Relaxed structures: CaZn2Sb2

In CaZn2Sb2, every Zn atom was replaced by Cd or Sn. Each began in the structure of CaZn2Sb2, and the atoms and the lattice relaxed within its symmetry.

CaZn2Sb2 (P-3m1), relaxed in TPSS (VASP):
{"group": "P-3m1", "cell": {"a": 4.44, "c": 7.399}, "sites": [["Ca", "1a", 0, 0, 0], ["Sb", "2d", "1/3", "2/3", 0.2558], ["Zn", "2d", "1/3", "2/3", 0.6305]]}

CaCd2Sb2 (P-3m1), relaxed in TPSS (VASP):
{"group": "P-3m1", "cell": {"a": 4.694, "c": 7.609}, "sites": [["Ca", "1a", 0, 0, 0], ["Cd", "2d", "1/3", "2/3", 0.6275], ["Sb", "2d", "1/3", "2/3", 0.2352]]}

CaSn2Sb2 (P-3m1), unstable to distortion according to a learned potential, relaxed in r2SCAN (VASP):
{"group": "P-3m1", "cell": {"a": 5.299, "c": 6.612}, "sites": [["Ca", "1a", 0, 0, 0], ["Sb", "2d", "1/3", "2/3", 0.2427], ["Sn", "2d", "1/3", "2/3", 0.6947]]}

CaSn2Sb2 (P-3m1), unstable to distortion according to a learned potential, relaxed in TPSS (VASP):
{"group": "P-3m1", "cell": {"a": 5.31, "c": 6.602}, "sites": [["Ca", "1a", 0, 0, 0], ["Sb", "2d", "1/3", "2/3", 0.2348], ["Sn", "2d", "1/3", "2/3", 0.6911]]}

CaSn2Sb2 (P-3m1), held on the lattice of CaZn2Sb2, relaxed in r2SCAN (VASP):
{"group": "P-3m1", "cell": {"a": 4.444, "c": 7.469}, "sites": [["Ca", "1a", 0, 0, 0], ["Sb", "2d", "1/3", "2/3", 0.1858], ["Sn", "2d", "1/3", "2/3", 0.6309]]}

CaSn2Sb2 (P-3m1), held on the lattice of CaZn2Sb2, relaxed in TPSS (VASP):
{"group": "P-3m1", "cell": {"a": 4.44, "c": 7.402}, "sites": [["Ca", "1a", 0, 0, 0], ["Sb", "2d", "1/3", "2/3", 0.1836], ["Sn", "2d", "1/3", "2/3", 0.6275]]}
